Crystal record: BaTiAs2 (Cmcm)

The starting structure is a calculated one from the Open Quantum Materials Database.

How was it computed?
Structure relaxed by r2SCAN in the program VASP. Relaxed separately: PBEsol (VASP) and the machine-learned potential MACE-MPA-0+D3(BJ).

Computing times, on virtual CPUs of a shared Intel Xeon server
Method | k-points | One run
r2SCAN (VASP) | 5×5×5 | not given
r2SCAN (GPAW) | 5×5×5 | 16 min on 8 CPUs
PBEsol (VASP) | 5×5×5 | not given
rSCAN (VASP) | 5×5×5 | not given
SCAN+rVV10 (VASP) | 5×5×5 | not given
HSE06 (VASP) | 3×3×3 | not given
HSE12 (VASP) | 3×3×3 | not given
MACE-MPA-0+D3(BJ) | n/a | under 1 s on 1 CPU
One run is the wall time to compute the 8-atom cell from scratch, at fixed geometry with those k-points, plus any analysis of its bands, orbitals and charges, which differs between methods.

A machine-learned potential finds that this structure, once disturbed, distorts and gains at least 52 meV per atom.

What does the calculation predict?
Method | Formation energy (eV/atom) | Volume per atom (Å³)
r2SCAN | −1.155 | 26.54
PBEsol | −0.953 | 25.18
MACE-MPA-0+D3(BJ) | −0.889 | 25.18

It has no band gap in r2SCAN.

What is known of its stability?
At 0 K, MACE-MPA-0+D3(BJ) finds it unstable against strain.

Where are the atoms?
The crystal is orthorhombic (Cmcm). Its primitive cell in POSCAR format:
BaTiAs2
1.0
4.4615 0 0
0 0 5.1508
2.2308 -9.2403 0
Ti As Ba
2 4 2
Direct
0.2941 0.75 0.4118
0.7059 0.25 0.5882
0.4231 0.75 0.1538
0.5769 0.25 0.8462
0.7286 0.75 0.5428
0.2714 0.25 0.4572
0.0843 0.75 0.8314
0.9157 0.25 0.1686